Crystal record: ZnPtSe2 (P-3m1)

ZnPtSe2 was derived from MnPtTe2 (P-3m1; itself made from MnTe by substitution) by replacing Te by Se, then replacing Mn by Zn.

Structure relaxed by PBE in the program VASP. Relaxed separately: the machine-learned potential SevenNet-0.

Computing times, on virtual CPUs of a shared server
Method | k-points | One run
PBE (VASP) | 11×11×4 | 3.4 min on 1 CPU
SevenNet-0 | n/a | under 1 s on 1 CPU
One run is the wall time to compute the 8-atom cell from scratch, at fixed geometry with those k-points, plus any analysis of its bands, orbitals and charges, which differs between methods.

A machine-learned potential finds that this structure, once disturbed, distorts and gains at least 123 meV per atom. The density of states is a broadened average over interpolated bands, and can be 20% or more from the value at the Fermi level itself.

{"space_group": "P-3m1 (No. 164)", "abc_angstrom": [4.143, 4.143, 5.311], "angles": [90, 90, 120], "sites": [["Zn", "1a", 0, 0, 0], ["Se", "2d", 0.3333, 0.6667, 0.2751], ["Pt", "1b", 0, 0, 0.5]]}

Method | Formation energy (eV/atom) | Volume per atom (Å³) | Density of states within 0.4 eV of E_F (states/eV per atom)
PBE | −0.177 | 19.73 | 0.53
SevenNet-0 | −0.301 | 19.35 | n/a

It has no band gap in PBE, and the states at the Fermi level are mainly Pt d and Se p.

At 0 K, SevenNet-0 finds it unstable, with imaginary vibration at the zone centre (down to 58i cm⁻¹).